Relaxed structures: YAl

The outermost plane of Al on both faces of a (001) film of YAl was replaced by Si, Ga or In. The film has 10 atoms in its cell. They relaxed, at the in-plane lattice that an earlier step gave it.

A (001) film of YAl, about 11 Å thick, relaxed in PBEsol (our DFT code):
10
Lattice="6.0786 0.0243 0 -1.1506 3.5345 0 0 0 21.8178" pbc="T T F"
Al 0.102 1.988 6.429
Y 3.254 3.014 6.46
Y 1.726 0.562 8.646
Al 4.768 1.552 8.68
Al 0.187 2.015 10.909
Y 3.236 3.008 10.909
Al 4.768 1.552 13.138
Y 1.726 0.562 13.172
Al 0.102 1.988 15.388
Y 3.254 3.014 15.358

A (001) film of YAl, about 11 Å thick, relaxed in r2SCAN (VASP):
10
Lattice="6.0786 0.0243 0 -1.1506 3.5345 0 0 0 21.8178" pbc="T T F"
Al 0.106 1.989 6.383
Y 3.265 3.017 6.394
Y 1.715 0.558 8.625
Al 4.767 1.552 8.648
Al 0.18 2.013 10.909
Y 3.239 3.009 10.909
Y 1.715 0.558 13.193
Al 4.767 1.552 13.17
Al 0.106 1.989 15.435
Y 3.265 3.017 15.424

A (001) film of YAl, about 11 Å thick, with Si for the outermost Al, relaxed in PBEsol (our DFT code):
10
Lattice="6.0786 0.0243 0 -1.1506 3.5345 0 0 0 21.9586" pbc="T T F"
Y 3.414 3.066 6.584
Si 0.026 1.963 6.717
Y 1.684 0.548 8.647
Al 4.738 1.542 8.814
Al 0.208 2.022 10.979
Y 3.192 2.994 10.979
Al 4.738 1.542 13.144
Y 1.684 0.548 13.311
Si 0.026 1.963 15.242
Y 3.414 3.066 15.374

A (001) film of YAl, about 11 Å thick, with Si for the outermost Al, relaxed in r2SCAN (VASP):
10
Lattice="6.0786 0.0243 0 -1.1506 3.5345 0 0 0 21.9586" pbc="T T F"
Y 3.413 3.066 6.528
Si 0.037 1.966 6.669
Y 1.675 0.545 8.63
Al 4.736 1.542 8.778
Al 0.203 2.021 10.979
Y 3.201 2.997 10.979
Al 4.736 1.542 13.181
Y 1.675 0.545 13.328
Si 0.037 1.966 15.289
Y 3.413 3.066 15.431

A (001) film of YAl, about 11 Å thick, with Ga for the outermost Al, relaxed in PBEsol (our DFT code):
10
Lattice="6.0786 0.0243 0 -1.1506 3.5345 0 0 0 21.9586" pbc="T T F"
Ga 0.105 1.989 6.55
Y 3.298 3.028 6.532
Y 1.708 0.556 8.69
Al 4.751 1.547 8.767
Al 0.185 2.015 10.979
Y 3.215 3.001 10.979
Al 4.751 1.547 13.192
Y 1.708 0.556 13.268
Ga 0.105 1.989 15.409
Y 3.298 3.028 15.427

A (001) film of YAl, about 11 Å thick, with Ga for the outermost Al, relaxed in r2SCAN (VASP):
10
Lattice="6.0786 0.0243 0 -1.1506 3.5345 0 0 0 21.9586" pbc="T T F"
Ga 0.111 1.991 6.501
Y 3.306 3.031 6.467
Y 1.697 0.552 8.67
Al 4.75 1.546 8.734
Al 0.178 2.013 10.979
Y 3.22 3.003 10.979
Al 4.75 1.546 13.224
Y 1.697 0.552 13.289
Ga 0.111 1.991 15.457
Y 3.306 3.031 15.492

A (001) film of YAl, about 11 Å thick, with In for the outermost Al, relaxed in PBEsol (our DFT code):
10
Lattice="6.0786 0.0243 0 -1.1506 3.5345 0 0 0 21.9586" pbc="T T F"
In 0.15 2.003 6.322
Y 3.236 3.008 6.527
Y 1.725 0.562 8.737
Al 4.743 1.544 8.754
Al 0.188 2.016 10.979
Y 3.229 3.006 10.979
Y 1.725 0.562 13.222
Al 4.743 1.544 13.205
Y 3.236 3.008 15.431
In 0.15 2.003 15.637

A (001) film of YAl, about 11 Å thick, with In for the outermost Al, relaxed in r2SCAN (VASP):
10
Lattice="6.0786 0.0243 0 -1.1506 3.5345 0 0 0 21.9586" pbc="T T F"
In 0.16 2.007 6.264
Y 3.245 3.011 6.465
Y 1.711 0.557 8.718
Al 4.739 1.543 8.724
Al 0.181 2.014 10.979
Y 3.232 3.007 10.979
Y 1.711 0.557 13.241
Al 4.739 1.543 13.235
Y 3.245 3.011 15.494
In 0.16 2.007 15.695
